Computed properties of TiNbPdZn (P4mm)

The starting structure is a calculated one from the Alexandria database (agm005192974).

We optimised the atoms and lattice with plane-wave r2SCAN in our DFT code, keeping the symmetry. We then ran the hybrid HSE06 (our DFT code) and the hybrid HISS+SOC (our DFT code) on the result. For comparison we relaxed it with PBEsol (our DFT code).

Computing times, on virtual CPUs of a shared AMD EPYC server
Method | k-points | One run
r2SCAN (our DFT code) | 14×14×5 | 42 s on 1 CPU
r2SCAN (VASP) | 14×14×5 | not given
PBEsol (our DFT code) | 14×14×5 | 33 s on 1 CPU
MVS (VASP) | 14×14×5 | not given
r2SCAN+D3(BJ) (our DFT code) | 14×14×5 | 25 s on 1 CPU
HSE06 (our DFT code) | 13×13×5 | 41 s on 6 CPUs
HISS+SOC (our DFT code) | 13×13×5 | 2 min on 16 CPUs
One run is the wall time to compute the 4-atom cell from scratch, at fixed geometry with those k-points, plus any analysis of its bands, orbitals and charges, which differs between methods.

The Fermi velocity is from interpolated bands, which at times puts it 10 to 20% too low. HSE06 tends to make a metal's bands too wide and its moments too large, so a GGA is often nearer to measurement. HISS+SOC tends to make a metal's bands too wide and its moments too large, so a GGA is often nearer to measurement. HISS is a doubly range-separated hybrid on PBE, with exact exchange only at middle range. The density of states is a broadened average over interpolated bands, and can be 20% or more from the value at the Fermi level itself.

The crystal is tetragonal (P4mm). Its primitive cell in extended XYZ format, in Å:
4
Lattice="2.8247 0 0 0 2.8247 0 0 0 7.9122" pbc="T T T"
Ti 0 0 7.901
Zn 0 0 4.255
Nb 1.412 1.412 2.181
Pd 1.412 1.412 6.003

Property | Method and value
Formation energy (eV/atom) | r2SCAN gives −0.316, PBEsol gives −0.304
Volume per atom (Å³) | r2SCAN gives 15.78, PBEsol gives 15.42
Bulk modulus (GPa) | PBEsol gives 160
Density of states at E_F (states/eV per atom) | r2SCAN gives 0.77, HSE06 gives 0.55, PBEsol gives 0.85, HISS+SOC gives 0.54
Shear modulus (GPa) | PBEsol gives 45
Debye temperature from elasticity (K) | PBEsol gives 311
Highest phonon at Γ (cm⁻¹) | PBEsol gives 253
Mean Fermi velocity (10⁵ m/s) | r2SCAN gives 2.6, HSE06 gives 3.0, PBEsol gives 2.5, HISS+SOC gives 3.0

It has no band gap in r2SCAN, and the states at the Fermi level are mainly Ti d and Nb d. It has none in HSE06 or HISS+SOC either.

At 0 K, PBEsol finds no imaginary vibration at the zone centre.